Relaxed structures: MnAg2

Biaxial strain was applied to MnAg2 in the (010) plane. Positive strain is tensile. The atoms and the rest of the lattice relaxed, so that the only stress is the imposed one.

MnAg2 (C2/m), spin-polarized, relaxed in PBEsol (VASP):
{"group": "C2/m", "cell": {"a": 8.999, "b": 3.931, "c": 5.659, "beta": 108.49}, "sites": [["Ag", "2a", 0, 0, 0], ["Ag", "2c", 0, 0, 0.5], ["Ag", "4i", 0.1664, 0.5, 0.331], ["Mn", "4i", 0.1736, 0.5, 0.8447]]}

MnAg2 (C2/m), +0.5% biaxial strain in the (010) plane, spin-polarized, relaxed in PBEsol (VASP):
{"group": "C2/m", "cell": {"a": 9.044, "b": 3.901, "c": 5.687, "beta": 108.49}, "sites": [["Ag", "2a", 0, 0, 0], ["Ag", "2c", 0, 0, 0.5], ["Ag", "4i", 0.1667, 0.5, 0.3309], ["Mn", "4i", 0.1737, 0.5, 0.845]]}

MnAg2 (C2/m), +1% biaxial strain in the (010) plane, spin-polarized, relaxed in PBEsol (VASP):
{"group": "C2/m", "cell": {"a": 9.089, "b": 3.871, "c": 5.716, "beta": 108.49}, "sites": [["Ag", "2a", 0, 0, 0], ["Ag", "2c", 0, 0, 0.5], ["Ag", "4i", 0.167, 0.5, 0.3308], ["Mn", "4i", 0.1737, 0.5, 0.8452]]}

MnAg2 (C2/m), +1.5% biaxial strain in the (010) plane, spin-polarized, relaxed in PBEsol (VASP):
{"group": "C2/m", "cell": {"a": 9.134, "b": 3.839, "c": 5.744, "beta": 108.49}, "sites": [["Ag", "2a", 0, 0, 0], ["Ag", "2c", 0, 0, 0.5], ["Ag", "4i", 0.1673, 0.5, 0.3307], ["Mn", "4i", 0.1738, 0.5, 0.8456]]}

MnAg2 (C2/m), +1.5% biaxial strain in the (010) plane, other dimensions held, spin-polarized, relaxed in PBEsol (VASP):
{"group": "C2/m", "cell": {"a": 9.134, "b": 3.931, "c": 5.744, "beta": 108.49}, "sites": [["Ag", "2a", 0, 0, 0], ["Ag", "2c", 0, 0, 0.5], ["Ag", "4i", 0.1669, 0.5, 0.3306], ["Mn", "4i", 0.1732, 0.5, 0.844]]}
